Hf2NbTi3C6 (C2/m)

The starting structure is that of HfTiC2 (R-3m), with 1/3 of the Hf replaced by Nb in one ordered arrangement.

Structure relaxed by r2SCAN in the program VASP. Also run on that structure: all-electron WC (FLEUR). Relaxed separately: PBE (GPAW) and the machine-learned potential MACE-MPA-0.

Computing times, on virtual CPUs of a shared server
Method | k-points | One run
r2SCAN (VASP) | 10×6×10 | not given
r2SCAN (GPAW) | 10×6×10 | 23 min on 8 CPUs
PBE (GPAW) | 10×6×10 | 6.1 min on 8 CPUs
WC (FLEUR) | 10×6×10 | not given
SCAN (VASP) | 10×6×10 | not given
MACE-MPA-0 | n/a | under 1 s on 1 CPU
One run is the wall time to compute the 12-atom cell from scratch, at fixed geometry with those k-points, plus any analysis of its bands, orbitals and charges, which differs between methods.

The density of states is a broadened average over interpolated bands, and can be 20% or more from the value at the Fermi level itself. The formation energy's elemental references include diamond-cubic C. The k-mesh alone can make changes of about 3% in the density of states, so its trend here is hardly resolved.

Monoclinic, C2/m (No. 12), with a = 16.406 Å, b = 3.161 Å, c = 5.450 Å, β = 109.3°
C 4i (0.9195, 0, 0.080), 4i (0.2513, 0, 0.740), 4i (0.5825, 0, 0.409)
Ti 4i (0.1659, 0, 0.333), 2b (0, 1/2, 0)
Nb 2c (0, 0, 1/2)
Hf 4i (0.3334, 0, 0.168)

Formation energy (eV/atom): r2SCAN gives −1.025, PBE gives −0.862, MACE-MPA-0 gives −0.858
Volume per atom (Å³): r2SCAN gives 11.12, PBE gives 11.19, MACE-MPA-0 gives 11.22
Bulk modulus (GPa): MACE-MPA-0 gives 262
Density of states within 0.4 eV of E_F (states/eV per atom): r2SCAN gives 0.18, PBE gives 0.21, WC gives 0.22

It has no band gap in r2SCAN, and the states at the Fermi level are mainly Ti d and C p.

At 0 K, MACE-MPA-0 finds no imaginary vibration in a supercell of 48 atoms.